Relaxed structures: TiCr2

Hydrostatic pressure was applied to TiCr2. The atoms and the lattice relaxed at each pressure.

TiCr2 (P63/mmc), at 3 GPa, relaxed in r2SCAN:
{"group": "P6_3/mmc", "cell": {"a": 4.834, "c": 7.746}, "sites": [["Cr", "2a", 0, 0, 0], ["Cr", "6h", 0.1699, 0.3399, 0.75], ["Ti", "4f", "1/3", "2/3", 0.0604]]}

TiCr2 (P63/mmc), at 3 GPa, relaxed in PBEsol:
{"group": "P6_3/mmc", "cell": {"a": 4.806, "c": 7.686}, "sites": [["Cr", "2a", 0, 0, 0], ["Cr", "6h", 0.1699, 0.3399, 0.75], ["Ti", "4f", "1/3", "2/3", 0.0604]]}

TiCr2 (P63/mmc), at 3 GPa, relaxed in r2SCAN+rVV10:
{"group": "P6_3/mmc", "cell": {"a": 4.824, "c": 7.724}, "sites": [["Cr", "2a", 0, 0, 0], ["Cr", "6h", 0.1699, 0.3399, 0.75], ["Ti", "4f", "1/3", "2/3", 0.0604]]}

TiCr2 (P63/mmc), at 3 GPa, relaxed in HSE06:
{"group": "P6_3/mmc", "cell": {"a": 4.806, "c": 7.687}, "sites": [["Cr", "2a", 0, 0, 0], ["Cr", "6h", 0.1699, 0.3398, 0.75], ["Ti", "4f", "1/3", "2/3", 0.06]]}

TiCr2 (P63/mmc), at 6 GPa, relaxed in r2SCAN:
{"group": "P6_3/mmc", "cell": {"a": 4.814, "c": 7.709}, "sites": [["Cr", "2a", 0, 0, 0], ["Cr", "6h", 0.17, 0.3399, 0.75], ["Ti", "4f", "1/3", "2/3", 0.0604]]}

TiCr2 (P63/mmc), at 6 GPa, relaxed in PBEsol:
{"group": "P6_3/mmc", "cell": {"a": 4.787, "c": 7.65}, "sites": [["Cr", "2a", 0, 0, 0], ["Cr", "6h", 0.17, 0.3399, 0.75], ["Ti", "4f", "1/3", "2/3", 0.0605]]}

TiCr2 (P63/mmc), at 6 GPa, relaxed in r2SCAN+rVV10:
{"group": "P6_3/mmc", "cell": {"a": 4.805, "c": 7.688}, "sites": [["Cr", "2a", 0, 0, 0], ["Cr", "6h", 0.17, 0.3399, 0.75], ["Ti", "4f", "1/3", "2/3", 0.0604]]}

TiCr2 (P63/mmc), at 6 GPa, relaxed in HSE06:
{"group": "P6_3/mmc", "cell": {"a": 4.787, "c": 7.654}, "sites": [["Cr", "2a", 0, 0, 0], ["Cr", "6h", 0.1699, 0.3399, 0.75], ["Ti", "4f", "1/3", "2/3", 0.0601]]}

TiCr2 (P63/mmc), at 9 GPa, relaxed in r2SCAN:
{"group": "P6_3/mmc", "cell": {"a": 4.795, "c": 7.674}, "sites": [["Cr", "2a", 0, 0, 0], ["Cr", "6h", 0.17, 0.34, 0.75], ["Ti", "4f", "1/3", "2/3", 0.0605]]}

TiCr2 (P63/mmc), at 9 GPa, relaxed in PBEsol:
{"group": "P6_3/mmc", "cell": {"a": 4.768, "c": 7.616}, "sites": [["Cr", "2a", 0, 0, 0], ["Cr", "6h", 0.17, 0.34, 0.75], ["Ti", "4f", "1/3", "2/3", 0.0605]]}

TiCr2 (P63/mmc), at 9 GPa, relaxed in r2SCAN+rVV10:
{"group": "P6_3/mmc", "cell": {"a": 4.786, "c": 7.653}, "sites": [["Cr", "2a", 0, 0, 0], ["Cr", "6h", 0.17, 0.34, 0.75], ["Ti", "4f", "1/3", "2/3", 0.0605]]}

TiCr2 (P63/mmc), at 9 GPa, relaxed in HSE06:
{"group": "P6_3/mmc", "cell": {"a": 4.77, "c": 7.622}, "sites": [["Cr", "2a", 0, 0, 0], ["Cr", "6h", 0.17, 0.3399, 0.75], ["Ti", "4f", "1/3", "2/3", 0.0601]]}
